Relaxed structures: Cs3Cl2Br

In Cs3Cl2Br, every Cs atom was replaced by K or Rb. Each began in the structure of Cs3Cl2Br, and the atoms and the lattice relaxed within its symmetry.

Cs3Cl2Br (P-3m1), relaxed in PBE (VASP):
{"group": "P-3m1", "cell": {"a": 6.026, "c": 7.446}, "sites": [["Br", "1b", 0, 0, 0.5], ["Cl", "2d", "1/3", "2/3", 0.1641], ["Cs", "1a", 0, 0, 0], ["Cs", "2d", "1/3", "2/3", 0.6765]]}

K3Cl2Br (P-3m1), relaxed in PBE (VASP):
{"group": "P-3m1", "cell": {"a": 5.47, "c": 6.927}, "sites": [["Br", "1b", 0, 0, 0.5], ["Cl", "2d", "1/3", "2/3", 0.1595], ["K", "1a", 0, 0, 0], ["K", "2d", "1/3", "2/3", 0.6814]]}

Rb3Cl2Br (P-3m1), held on the lattice of Cs3Cl2Br, relaxed in PBE (VASP):
{"group": "P-3m1", "cell": {"a": 6.026, "c": 7.446}, "sites": [["Br", "1b", 0, 0, 0.5], ["Cl", "2d", "1/3", "2/3", 0.1544], ["Rb", "1a", 0, 0, 0], ["Rb", "2d", "1/3", "2/3", 0.6847]]}
